Relaxed structures from a DFT study of Ru on In's site in InSb (F-43m)

They can include metastable forms and reference structures, such as a clean host or a free molecule. Learned potentials proposed many of the starting structures, and made any amorphous part.

A periodic cell (In26RuSb27, charge +1), relaxed in HSE06:
54
Lattice="9.7811 0 -9.7811 0 9.7811 -9.7811 9.7811 9.7811 0" pbc="T T T"
Sb 11.229 11.242 -18.123
Sb 18.036 18.056 -18.041
Sb 14.659 14.657 -17.938
In 13.011 9.799 -16.336
Sb 11.42 8.162 -14.672
Sb 8.163 11.407 -14.659
Sb 14.67 11.431 -14.674
Sb 11.406 14.661 -14.681
Sb 17.936 14.66 -14.666
Sb 14.671 17.929 -14.674
In 6.526 6.52 -13.037
In 9.788 9.773 -13.031
In 16.331 9.8 -13.01
In 13.036 13.045 -13.038
Sb 11.413 4.9 -11.416
Sb 8.154 8.145 -11.413
Sb 14.665 8.162 -11.421
Sb 4.912 11.406 -11.405
Sb 11.41 11.414 -11.414
Sb 8.158 14.675 -11.405
Sb 14.68 14.66 -11.408
Sb 11.309 18.058 -11.299
Sb 18.108 11.255 -11.232
In 6.548 3.239 -9.75
In 3.252 6.548 -9.752
In 9.782 6.524 -9.783
In 6.538 9.772 -9.777
In 13.026 9.772 -9.788
In 9.78 13.036 -9.783
Ru 9.773 19.468 -9.788
Sb 11.408 8.145 -8.154
Sb 8.151 11.413 -8.152
Sb 14.652 11.404 -8.163
Sb 11.403 14.671 -8.159
Sb 8.152 4.901 -8.149
Sb 4.9 8.162 -8.143
In 9.765 3.232 -6.556
In 6.529 0.047 -6.528
In 3.26 3.271 -6.52
In 0.022 6.549 -6.531
In 6.517 6.521 -6.509
In 13.036 6.519 -6.526
In 9.775 9.771 -6.533
In 6.526 13.044 -6.527
Sb 4.891 4.883 -4.893
Sb 8.143 8.163 -4.891
Sb 11.401 11.404 -4.907
In 3.255 0.047 -3.252
In 6.526 3.273 -3.263
In 3.27 6.521 -3.271
In 0.025 3.237 -3.232
In 9.766 6.551 -3.247
In 3.232 3.233 -0.029
In 6.53 6.547 -0.022

A periodic cell (In26RuSb27, charge +1), relaxed in r2SCAN+rVV10:
54
Lattice="9.7811 0 -9.7811 0 9.7811 -9.7811 9.7811 9.7811 0" pbc="T T T"
Sb 11.224 11.239 -18.13
Sb 18.034 18.058 -18.042
Sb 14.656 14.655 -17.938
In 9.794 6.553 -16.316
In 13.007 9.808 -16.341
Sb 11.421 8.162 -14.675
Sb 8.165 11.405 -14.66
Sb 14.669 11.432 -14.674
Sb 11.406 14.659 -14.682
Sb 17.936 14.657 -14.666
Sb 14.671 17.927 -14.674
In 6.528 6.521 -13.038
In 9.79 9.773 -13.031
In 16.336 9.809 -13.004
In 13.037 13.048 -13.037
Sb 11.412 4.895 -11.416
Sb 8.156 8.145 -11.412
Sb 14.666 8.162 -11.421
Sb 4.912 11.404 -11.404
Sb 11.411 11.415 -11.415
Sb 8.158 14.677 -11.405
Sb 14.682 14.659 -11.408
Sb 11.31 18.061 -11.299
Sb 18.114 11.252 -11.225
In 6.55 3.237 -9.756
In 9.783 6.523 -9.783
In 3.25 6.552 -9.759
In 16.312 6.55 -9.795
In 6.539 9.772 -9.776
In 13.024 9.772 -9.788
In 9.779 13.037 -9.783
Ru 9.772 19.462 -9.788
Sb 8.153 4.897 -8.15
Sb 11.406 8.145 -8.154
Sb 8.149 11.415 -8.15
Sb 14.652 11.402 -8.164
Sb 11.402 14.671 -8.161
Sb 4.899 8.162 -8.142
In 9.772 3.23 -6.558
In 6.529 0.042 -6.527
In 3.261 3.274 -6.519
In 6.518 6.52 -6.509
In 13.035 6.519 -6.526
In 9.773 9.773 -6.533
In 6.524 13.047 -6.526
Sb 4.891 4.884 -4.892
Sb 8.143 8.162 -4.889
Sb 11.4 11.403 -4.907
In 3.256 0.042 -3.252
In 6.527 3.275 -3.264
In 3.269 6.521 -3.27
In 0.018 3.235 -3.23
In 9.775 6.555 -3.243
In 3.232 3.231 -0.024
